Crystal record: Ag4S3 (R-3m)

Ag4S3 was built from Ag4Se3 (R-3m; itself made from Cu4Se3 by substitution) by replacing Se by S.

How was it computed?
Structure relaxed by PBEsol in a DFT program. Relaxed separately: the machine-learned potential PET-OMat-S.

Computing times, on virtual CPUs of a shared Intel Xeon (Granite Rapids) server
Method | k-points | One run
PBEsol | 10×10×10 | 88 s on 1 CPU
r2SCAN | 10×10×10 | 2.1 min on 1 CPU
PET-OMat-S | n/a | under 1 s on 1 CPU
One run is the wall time to compute the 7-atom cell from scratch, at fixed geometry with those k-points, plus any analysis of its bands, orbitals and charges, which differs between methods.

A machine-learned potential finds that this structure, once disturbed, distorts and gains at least 61 meV per atom. The density of states is a broadened average over interpolated bands, and can be 20% or more from the value at the Fermi level itself. The formation energy's elemental references include the S8 molecule.

What does the calculation predict?
Property | Method and value
Formation energy (eV/atom) | PBEsol gives 0.055, PET-OMat-S gives 0.085
Volume per atom (Å³) | PBEsol gives 17.96, PET-OMat-S gives 19.14
Density of states at E_F (states/eV per atom) | PBEsol gives 0.61

It has no band gap in PBEsol, and the states at the Fermi level are mainly S p and Ag d.

What is known of its stability?
At 0 K, PET-OMat-S finds it unstable, with imaginary vibration at the zone centre (down to 92i cm⁻¹). In PBEsol it is unstable against its elements.

Where are the atoms?
data_Ag4S3
_symmetry_space_group_name_H-M 'R-3m'
_symmetry_Int_Tables_number 166
_cell_length_a 3.877
_cell_length_b 3.877
_cell_length_c 28.972
_cell_angle_alpha 90
_cell_angle_beta 90
_cell_angle_gamma 120
loop_
_atom_site_label
_atom_site_fract_x
_atom_site_fract_y
_atom_site_fract_z
S1 0 0 0.2635
S2 0 0 0.5
Ag1 0 0 0.1198
Ag2 0 0 0.3616